Relaxed structures: Hf3ZrC3N

One point defect at a time was put into Hf3ZrC3N: C vacancy (next to 4 Hf and 2 Zr); C vacancy (next to 6 Hf). The perfect cell has 32 atoms. Its lattice was held, and the atoms relaxed.

Hf3ZrC3N (Pmmm), relaxed in PBE (VASP):
{"group": "Pmmm", "cell": {"a": 3.281, "b": 4.628, "c": 6.564}, "sites": [["C", "1g", 0, 0.5, 0.5], ["C", "2s", 0.5, 0, 0.2502], ["Hf", "1c", 0, 0, 0.5], ["Hf", "2t", 0.5, 0.5, 0.253], ["N", "1e", 0, 0.5, 0], ["Zr", "1a", 0, 0, 0]]}

A neutral C vacancy (next to 4 Hf and 2 Zr) in Hf3ZrC3N (Pmmm), 32-atom cell, relaxed in PBE (VASP):
{"group": "Fmm2", "cell": {"a": 9.255, "b": 13.125, "c": 13.128}, "sites": [["C", "4a", 0, 0, 0.2517], ["C", "4a", 0, 0, 0.7481], ["C", "4a", 0, 0, 0.9994], ["C", "8c", 0, 0.2482, 0.5], ["C", "8c", 0, 0.25, 0.7503], ["C", "16e", 0.2488, 0.1241, 0.376], ["Hf", "8b", 0.25, 0.25, 0.2507], ["Hf", "8b", 0.25, 0.25, 0.4981], ["Hf", "8c", 0, 0.1254, 0.8747], ["Hf", "8c", 0, 0.1295, 0.3707], ["Hf", "8d", 0.2401, 0, 0.9989], ["Hf", "8d", 0.25, 0, 0.752], ["N", "16e", 0.2489, 0.1244, 0.6244], ["Zr", "8c", 0, 0.1249, 0.1249], ["Zr", "8c", 0, 0.1292, 0.6294]]}

A neutral C vacancy (next to 6 Hf) in Hf3ZrC3N (Pmmm), 32-atom cell, relaxed in PBE (VASP):
{"group": "Fmmm", "cell": {"a": 9.255, "b": 13.125, "c": 13.128}, "sites": [["C", "4a", 0, 0, 0], ["C", "8h", 0, 0.2488, 0.5], ["C", "32p", 0.248, 0.1241, 0.3758], ["Hf", "8e", 0.25, 0.25, 0], ["Hf", "8g", 0.2421, 0, 0], ["Hf", "16m", 0, 0.1246, 0.1235], ["Hf", "16m", 0, 0.1309, 0.3706], ["N", "8c", 0, 0.25, 0.25], ["N", "8i", 0, 0, 0.2508], ["Zr", "8d", 0.25, 0, 0.25], ["Zr", "8f", 0.25, 0.25, 0.25]]}
